Orthorhombic La4ZnAg5 from first principles

This crystal was built from La2Au3 (Cmcm) by replacing 83.3% of the Au by Ag in an ordered pattern, then replacing Au by Zn.

Method
We optimised the atoms and lattice with plane-wave r2SCAN, keeping the symmetry. For comparison we relaxed it with the hybrid HSE06 and PBEsol.

Computing times, on virtual CPUs of a shared AMD EPYC server
Method | k-points | One run
r2SCAN | 8×7×8 | 2.4 min on 2 CPUs
PBEsol | 8×7×8 | 2.8 min on 1 CPU
r2SCAN+SOC | 8×7×8 | 1.7 min on 8 CPUs
HISS | 8×7×8 | 92 s on 16 CPUs
HSE06 | 8×7×8 | 1.7 min on 16 CPUs
One run is the wall time to compute the 10-atom cell from scratch, at fixed geometry with those k-points, plus any analysis of its bands, orbitals and charges, which differs between methods.

HSE06 tends to make a metal's bands too wide and its moments too large, so a GGA is often nearer to measurement. The density of states is a broadened average over interpolated bands, and can be 20% or more from the value at the Fermi level itself.

Structure
The crystal is orthorhombic (Amm2). Its primitive cell in fractional coordinates:
a, b, c = 3.795, 4.767, 14.481 Å; α, β, γ = 90°, 82.47°, 90°
La 0.0711 0.75 0.8577
La 0.9298 0.25 0.1405
La 0.7948 0.75 0.4104
La 0.2042 0.25 0.5916
Ag 0.3837 0.75 0.2327
Ag 0.6147 0.25 0.7707
Ag 0.4801 0.75 0.0398
Ag 0.6707 0.75 0.6585
Ag 0.3285 0.25 0.3429
Zn 0.5224 0.25 0.9552

Properties
Property | Method and value
Formation energy (eV/atom) | r2SCAN gives −0.292, HSE06 gives −0.292, PBEsol gives −0.266
Volume per atom (Å³) | r2SCAN gives 25.97, HSE06 gives 26.38, PBEsol gives 24.54
Bulk modulus (GPa) | r2SCAN gives 51, PBEsol gives 55
Density of states at E_F (states/eV per atom) | r2SCAN gives 0.76, HSE06 gives 0.62, PBEsol gives 0.78
Shear modulus (GPa) | r2SCAN gives 16, PBEsol gives 19
Debye temperature from elasticity (K) | r2SCAN gives 165, PBEsol gives 179

It has no band gap in r2SCAN. It has none in HISS or HSE06 either.

Stability
At 0 K, PBEsol finds no imaginary vibration at the zone centre, though the machine-learned potential PET-MAD-S 1.6 finds a vibration that is very soft or unstable.